Relaxed structures: TaSnS2

Films of TaSnS2 with (11-20) faces were cut to different thicknesses. Each has the bulk's composition, and bare surfaces. The in-plane lattice was held at the bulk's, and all atoms relaxed.

The (11-20) surface of TaSnS2 (P63/mmc), 4.9 Å film, relaxed in PBEsol (VASP):
24
Lattice="17.4275 0 0 0 5.6914 0 0 0 16.2859" pbc="T T F"
S 2.774 2.7 6.36
S 5.94 2.7 6.36
S 11.487 2.991 6.36
S 14.654 2.991 6.36
Sn 0 2.846 6.597
Sn 8.714 2.846 6.597
Ta 13.071 1.307 6.823
Ta 4.357 4.385 6.823
Sn 0 0 8.143
Sn 8.714 0 8.143
S 11.441 0.014 8.143
S 14.7 0.014 8.143
Ta 4.357 1.862 8.143
Ta 13.071 3.829 8.143
S 2.728 5.677 8.143
S 5.986 5.677 8.143
Ta 13.071 1.307 9.463
Ta 4.357 4.385 9.463
Sn 0 2.846 9.689
Sn 8.714 2.846 9.689
S 2.774 2.7 9.926
S 5.94 2.7 9.926
S 11.487 2.991 9.926
S 14.654 2.991 9.926

The (11-20) surface of TaSnS2 (P63/mmc), 6.6 Å film, relaxed in PBEsol (VASP):
32
Lattice="17.4275 0 0 0 5.6914 0 0 0 17.9289" pbc="T T F"
S 2.755 2.598 6.435
S 5.958 2.598 6.435
S 11.469 3.094 6.435
S 14.672 3.094 6.435
Ta 13.071 1.42 6.837
Sn 0 2.846 6.84
Sn 8.714 2.846 6.84
Ta 4.357 4.271 6.837
Sn 0 0 8.035
Sn 8.714 0 8.035
S 11.462 0.189 8.123
S 14.679 0.189 8.123
S 2.749 5.502 8.123
S 5.965 5.502 8.123
Ta 4.357 1.677 8.163
Ta 13.071 4.014 8.163
Ta 13.071 1.168 9.766
S 2.749 2.657 9.806
S 5.965 2.657 9.806
S 11.462 3.035 9.806
S 14.679 3.035 9.806
Ta 4.357 4.523 9.766
Sn 0 2.846 9.893
Sn 8.714 2.846 9.893
Sn 0 0 11.089
Sn 8.714 0 11.089
Ta 4.357 1.425 11.092
Ta 13.071 4.266 11.092
S 11.469 0.248 11.494
S 14.672 0.248 11.494
S 2.755 5.444 11.494
S 5.958 5.444 11.494

The (11-20) surface of TaSnS2 (P63/mmc), 8.2 Å film, relaxed in PBEsol (VASP):
40
Lattice="17.4275 0 0 0 5.6914 0 0 0 19.5719" pbc="T T F"
S 2.775 2.642 6.38
S 5.938 2.642 6.38
S 11.489 3.05 6.38
S 14.652 3.05 6.38
Ta 13.071 1.358 6.795
Sn 0 2.846 6.83
Sn 8.714 2.846 6.83
Ta 4.357 4.333 6.795
Ta 4.357 1.734 8.131
Ta 13.071 3.958 8.131
Sn 0 0 8.161
Sn 8.714 0 8.161
S 11.477 0.147 8.152
S 14.664 0.147 8.152
S 2.763 5.544 8.152
S 5.95 5.544 8.152
Ta 13.071 1.168 9.786
S 2.785 2.624 9.786
S 5.929 2.624 9.786
Sn 0 2.846 9.786
Sn 8.714 2.846 9.786
S 11.499 3.067 9.786
S 14.642 3.067 9.786
Ta 4.357 4.523 9.786
Sn 0 0 11.411
Sn 8.714 0 11.411
S 11.477 0.147 11.42
S 14.664 0.147 11.42
Ta 4.357 1.734 11.441
Ta 13.071 3.958 11.441
S 2.763 5.544 11.42
S 5.95 5.544 11.42
Sn 0 2.846 12.742
Sn 8.714 2.846 12.742
Ta 13.071 1.358 12.777
Ta 4.357 4.333 12.777
S 2.775 2.642 13.192
S 5.938 2.642 13.192
S 11.489 3.05 13.192
S 14.652 3.05 13.192
